Relaxed structures: TlCu2BiCl6

In TlCu2BiCl6, one Bi atom in 4 was replaced by Sn, Sb or Pb. All runs used one cell of 40 atoms, in which the atoms and the lattice relaxed.

TlCu2BiCl6 (R-3), relaxed in PBEsol (VASP):
{"group": "R-3", "cell": {"a": 6.82, "c": 21.453}, "sites": [["Bi", "3b", 0, 0, 0.5], ["Cl", "18f", 0.0043, 0.3538, 0.9061], ["Cu", "6c", 0, 0, 0.2339], ["Tl", "3a", 0, 0, 0]]}

TlCu2BiCl6 (R-3), relaxed in LDA (SIESTA) (doubtful: it relaxed to a cell whose proportions differ from the given one's by over 8%):
{"group": "R-3", "cell": {"a": 6.48, "c": 22.134}, "sites": [["Bi", "3b", 0, 0, 0.5], ["Cl", "18f", 0.0143, 0.3643, 0.5637], ["Cu", "6c", 0, 0, 0.2046], ["Tl", "3a", 0, 0, 0]]}

Sn substituting for Bi in TlCu2BiCl6 (R-3), 1 in 4, relaxed in r2SCAN (VASP):
{"group": "R-3", "cell": {"a": 13.806, "c": 21.421}, "sites": [["Bi", "9d", 0, 0.5, 0.5], ["Cl", "18f", 0.0019, 0.3178, 0.0916], ["Cl", "18f", 0.0042, 0.8255, 0.0958], ["Cl", "18f", 0.0051, 0.1671, 0.5705], ["Cl", "18f", 0.0134, 0.8469, 0.7586], ["Cu", "6c", 0, 0, 0.234], ["Cu", "18f", 0.0061, 0.5002, 0.233], ["Sn", "3b", 0, 0, 0.5], ["Tl", "3a", 0, 0, 0], ["Tl", "9e", 0, 0.5, 0]]}

Sn substituting for Bi in TlCu2BiCl6 (R-3), 1 in 4, relaxed in PBEsol (VASP):
{"group": "R-3", "cell": {"a": 13.585, "c": 21.57}, "sites": [["Bi", "9d", 0, 0.5, 0.5], ["Cl", "18f", 0.0022, 0.1666, 0.5699], ["Cl", "18f", 0.0031, 0.3228, 0.0931], ["Cl", "18f", 0.005, 0.828, 0.0961], ["Cl", "18f", 0.0102, 0.8441, 0.7591], ["Cu", "6c", 0, 0, 0.2349], ["Cu", "18f", 0.0066, 0.5005, 0.2326], ["Sn", "3b", 0, 0, 0.5], ["Tl", "3a", 0, 0, 0], ["Tl", "9e", 0, 0.5, 0]]}

Sb substituting for Bi in TlCu2BiCl6 (R-3), 1 in 4, relaxed in r2SCAN (VASP):
{"group": "R-3", "cell": {"a": 13.843, "c": 21.142}, "sites": [["Bi", "9d", 0, 0.5, 0.5], ["Cl", "18f", 0.0014, 0.3205, 0.0918], ["Cl", "18f", 0.003, 0.8205, 0.0927], ["Cl", "18f", 0.011, 0.1642, 0.5723], ["Cl", "18f", 0.0114, 0.8464, 0.7596], ["Cu", "6c", 0, 0, 0.2335], ["Cu", "18f", 0.004, 0.5016, 0.2345], ["Sb", "3b", 0, 0, 0.5], ["Tl", "3a", 0, 0, 0], ["Tl", "9e", 0, 0.5, 0]]}

Sb substituting for Bi in TlCu2BiCl6 (R-3), 1 in 4, relaxed in PBEsol (VASP):
{"group": "R-3", "cell": {"a": 13.604, "c": 21.457}, "sites": [["Bi", "9d", 0, 0.5, 0.5], ["Cl", "18f", 0.0026, 0.3253, 0.0938], ["Cl", "18f", 0.0034, 0.825, 0.094], ["Cl", "18f", 0.0076, 0.843, 0.7605], ["Cl", "18f", 0.0078, 0.1651, 0.571], ["Cu", "6c", 0, 0, 0.234], ["Cu", "18f", 0.0033, 0.5008, 0.233], ["Sb", "3b", 0, 0, 0.5], ["Tl", "3a", 0, 0, 0], ["Tl", "9e", 0, 0.5, 0]]}

Pb substituting for Bi in TlCu2BiCl6 (R-3), 1 in 4, spin-polarized, relaxed in r2SCAN (VASP):
{"group": "R-3", "cell": {"a": 13.898, "c": 21.408}, "sites": [["Bi", "9d", 0, 0.5, 0.5], ["Cl", "18f", 0.0019, 0.6886, 0.9121], ["Cl", "18f", 0.0044, 0.8275, 0.0978], ["Cl", "18f", 0.0054, 0.1776, 0.5707], ["Cl", "18f", 0.0147, 0.8483, 0.7587], ["Cu", "6c", 0, 0, 0.2333], ["Cu", "18f", 0.003, 0.5022, 0.2343], ["Pb", "3b", 0, 0, 0.5], ["Tl", "3a", 0, 0, 0], ["Tl", "9e", 0, 0.5, 0]]}

Pb substituting for Bi in TlCu2BiCl6 (R-3), 1 in 4, spin-polarized, relaxed in PBEsol (VASP):
{"group": "R-3", "cell": {"a": 13.653, "c": 21.65}, "sites": [["Bi", "9d", 0, 0.5, 0.5], ["Cl", "18f", 0.0004, 0.6833, 0.91], ["Cl", "18f", 0.0024, 0.1772, 0.5694], ["Cl", "18f", 0.005, 0.8315, 0.0986], ["Cl", "18f", 0.0115, 0.8454, 0.7592], ["Cu", "6c", 0, 0, 0.2338], ["Cu", "18f", 0.0028, 0.5012, 0.2328], ["Pb", "3b", 0, 0, 0.5], ["Tl", "3a", 0, 0, 0], ["Tl", "9e", 0, 0.5, 0]]}
